KLaRu2O6 (Amm2)

The starting structure is that of SrRuO3 (Cmcm), with Sr replaced by equal parts of K and La in one ordered arrangement.

We optimised the atoms and lattice with plane-wave PBEsol in our DFT code, keeping the symmetry. For comparison we relaxed it with the machine-learned potential MACE-MPA-0 and PBE (Quantum ESPRESSO).

Computing times, on virtual CPUs of a shared Intel Xeon (Granite Rapids) server
Method | k-points | One run
PBEsol (our DFT code) | 3×8×8 | 84 s on 1 CPU
PBE (Quantum ESPRESSO) | 3×8×8 | not given
r2SCAN (our DFT code) | 3×8×8 | 62 s on 1 CPU
HSE06 (our DFT code) | 2×5×5 | 5.2 min on 1 CPU
MACE-MPA-0 | n/a | under 1 s on 1 CPU
One run is the wall time to compute the 10-atom cell from scratch, at fixed geometry with those k-points, plus any analysis of its bands, orbitals and charges, which differs between methods.

Property | PBEsol | MACE-MPA-0 | PBE
Formation energy (eV/atom) | −1.734 | −1.797 | −1.647
Volume per atom (Å³) | 12.00 | 12.66 | 12.51
Bulk modulus (GPa) | 170 | 143 | n/a
Highest TO phonon at Γ (cm⁻¹) | 786 | 580 | n/a

It has no band gap in PBEsol.

At 0 K, PBEsol finds no imaginary vibration at the zone centre.

data_KLaRu2O6
_symmetry_space_group_name_H-M 'Amm2'
_symmetry_Int_Tables_number 38
_cell_length_a 7.354
_cell_length_b 3.217
_cell_length_c 10.144
_cell_angle_alpha 90
_cell_angle_beta 90
_cell_angle_gamma 90
loop_
_atom_site_label
_atom_site_fract_x
_atom_site_fract_y
_atom_site_fract_z
O1 0.5 0 0.9603
O2 0 0 0.0612
O3 0.2779 0 0.6171
O4 0.1933 0 0.3777
K1 0.5 0 0.2482
Ru1 0.2538 0 0.996
La1 0 0 0.7489

La has 8 O at 2.44 to 2.51 Å.